Relaxed structures: ZrSiSe

In ZrSiSe, every Zr atom was replaced by Ti, Sn or Hf. Each began in the structure of ZrSiSe, and the atoms and the lattice relaxed within its symmetry.

ZrSiSe (P4/nmm), relaxed in PBEsol (VASP):
{"group": "P4/nmm", "origin": 2, "cell": {"a": 3.603, "c": 8.311}, "sites": [["Se", "2c", 0.25, 0.25, 0.3792], ["Si", "2a", 0.25, 0.75, 0], ["Zr", "2c", 0.25, 0.25, 0.7423]]}

SnSiSe (P4/nmm), unstable to distortion according to a learned potential, relaxed in r2SCAN (VASP):
{"group": "P4/nmm", "origin": 2, "cell": {"a": 3.597, "c": 10.506}, "sites": [["Se", "2c", 0.25, 0.25, 0.358], ["Si", "2a", 0.25, 0.75, 0], ["Sn", "2c", 0.25, 0.25, 0.7598]]}

HfSiSe (P4/nmm), relaxed in PBEsol (VASP):
{"group": "P4/nmm", "origin": 2, "cell": {"a": 3.583, "c": 8.195}, "sites": [["Hf", "2c", 0.25, 0.25, 0.7429], ["Se", "2c", 0.25, 0.25, 0.3805], ["Si", "2a", 0.25, 0.75, 0]]}

TiSiSe (P4/nmm), held on the lattice of ZrSiSe, relaxed in PBEsol (VASP):
{"group": "P4/nmm", "origin": 2, "cell": {"a": 3.603, "c": 8.31}, "sites": [["Se", "2c", 0.25, 0.25, 0.3625], ["Si", "2a", 0.25, 0.75, 0], ["Ti", "2c", 0.25, 0.25, 0.7549]]}

TiSiSe (P4/nmm), held on the lattice of ZrSiSe, relaxed in r2SCAN (VASP):
{"group": "P4/nmm", "origin": 2, "cell": {"a": 3.627, "c": 8.497}, "sites": [["Se", "2c", 0.25, 0.25, 0.3545], ["Si", "2a", 0.25, 0.75, 0], ["Ti", "2c", 0.25, 0.25, 0.7619]]}
